Relaxed structures: Rb2TeBr6

In Rb2TeBr6, every Te atom was replaced by S or Sn. Each began in the structure of Rb2TeBr6, and the atoms and the lattice relaxed within its symmetry.

Rb2TeBr6 (Fm-3m), relaxed in HSE06 (VASP):
{"group": "Fm-3m", "cell": {"a": 11.0}, "sites": [["Br", "24e", 0, 0, 0.2452], ["Rb", "8c", 0.25, 0.25, 0.25], ["Te", "4a", 0, 0, 0]]}

Rb2TeBr6 (Fm-3m), relaxed in PBEsol (GPAW):
{"group": "Fm-3m", "cell": {"a": 10.713}, "sites": [["Br", "24e", 0, 0, 0.2519], ["Rb", "8c", 0.25, 0.25, 0.25], ["Te", "4a", 0, 0, 0]]}

Rb2TeBr6 (Fm-3m), relaxed in PBEsol+D3 (SIESTA):
{"group": "Fm-3m", "cell": {"a": 10.498}, "sites": [["Br", "24e", 0, 0, 0.2575], ["Rb", "8c", 0.25, 0.25, 0.25], ["Te", "4a", 0, 0, 0]]}

Rb2SBr6 (Fm-3m), relaxed in PBEsol (GPAW):
{"group": "Fm-3m", "cell": {"a": 10.326}, "sites": [["Br", "24e", 0, 0, 0.2411], ["Rb", "8c", 0.25, 0.25, 0.25], ["S", "4a", 0, 0, 0]]}

Rb2SBr6 (Fm-3m), relaxed in r2SCAN (VASP):
{"group": "Fm-3m", "cell": {"a": 10.486}, "sites": [["Br", "24e", 0, 0, 0.2392], ["Rb", "8c", 0.25, 0.25, 0.25], ["S", "4a", 0, 0, 0]]}

Rb2SBr6 (Fm-3m), relaxed in PBEsol+D3 (SIESTA):
{"group": "Fm-3m", "cell": {"a": 10.13}, "sites": [["Br", "24e", 0, 0, 0.2462], ["Rb", "8c", 0.25, 0.25, 0.25], ["S", "4a", 0, 0, 0]]}

Rb2SnBr6 (Fm-3m), relaxed in HSE06 (VASP):
{"group": "Fm-3m", "cell": {"a": 10.899}, "sites": [["Br", "24e", 0, 0, 0.2398], ["Rb", "8c", 0.25, 0.25, 0.25], ["Sn", "4a", 0, 0, 0]]}

Rb2SnBr6 (Fm-3m), relaxed in PBEsol+D3 (SIESTA):
{"group": "Fm-3m", "cell": {"a": 10.443}, "sites": [["Br", "24e", 0, 0, 0.2517], ["Rb", "8c", 0.25, 0.25, 0.25], ["Sn", "4a", 0, 0, 0]]}
